Relaxed structures: Mg7Ti

In Mg7Ti, every Ti atom was replaced by V, Mn, Zr or Hf. Each began in the structure of Mg7Ti, and the atoms and the lattice relaxed within its symmetry.

Mg7Ti (Fm-3m), spin-polarized, relaxed in PBE (VASP):
{"group": "Fm-3m", "cell": {"a": 8.882}, "sites": [["Mg", "4b", 0, 0, 0.5], ["Mg", "24d", 0, 0.25, 0.25], ["Ti", "4a", 0, 0, 0]]}

Mg7V (Fm-3m), spin-polarized, not the ground state, relaxed in PBE (VASP):
{"group": "Fm-3m", "cell": {"a": 8.843}, "sites": [["Mg", "4b", 0, 0, 0.5], ["Mg", "24d", 0, 0.25, 0.25], ["V", "4a", 0, 0, 0]]}

Mg7Mn (Fm-3m), held on the lattice of Mg7Ti, spin-polarized, relaxed in PBE (VASP):
{"group": "Fm-3m", "cell": {"a": 8.882}, "sites": [["Mg", "4b", 0, 0, 0.5], ["Mg", "24d", 0, 0.25, 0.25], ["Mn", "4a", 0, 0, 0]]}
